Relaxed structures: HfNi2Si2

In HfNi2Si2, one Hf atom in 5 was replaced by Ti or Nb. All runs used one cell of 25 atoms, in which the atoms and the lattice relaxed.

Ti substituting for Hf in HfNi2Si2 (I4/mmm), 1 in 5, relaxed in PBEsol (VASP):
{"group": "I4/m", "cell": {"a": 8.245, "c": 9.65}, "sites": [["Hf", "8h", 0.0992, 0.6992, 0.5], ["Ni", "4d", 0, 0.5, 0.25], ["Ni", "16i", 0.1004, 0.2008, 0.252], ["Si", "4e", 0, 0, 0.3818], ["Si", "16i", 0.0985, 0.7035, 0.1183], ["Ti", "2a", 0, 0, 0]]}

Nb substituting for Hf in HfNi2Si2 (I4/mmm), 1 in 5, relaxed in PBEsol (VASP):
{"group": "I4/m", "cell": {"a": 8.224, "c": 9.686}, "sites": [["Hf", "8h", 0.0987, 0.6986, 0.5], ["Nb", "2a", 0, 0, 0], ["Ni", "4d", 0, 0.5, 0.25], ["Ni", "16i", 0.1, 0.2004, 0.2518], ["Si", "4e", 0, 0, 0.3823], ["Si", "16i", 0.0991, 0.7031, 0.1183]]}
